Relaxed structures: Sc2Si2O7

In Sc2Si2O7, every Sc atom was replaced by Y, In or Lu. Each began in the structure of Sc2Si2O7, and the atoms and the lattice relaxed within its symmetry.

Lu2Si2O7 (C2/m), held on the lattice of Sc2Si2O7, relaxed in PBE:
{"group": "C2/m", "cell": {"a": 6.551, "b": 8.578, "c": 4.733, "beta": 102.93}, "sites": [["Lu", "4g", 0, 0.3039, 0], ["O", "2c", 0, 0, 0.5], ["O", "4i", 0.1088, 0.5, 0.2784], ["O", "8j", 0.2428, 0.156, 0.2277], ["Si", "4i", 0.2259, 0, 0.4149]]}
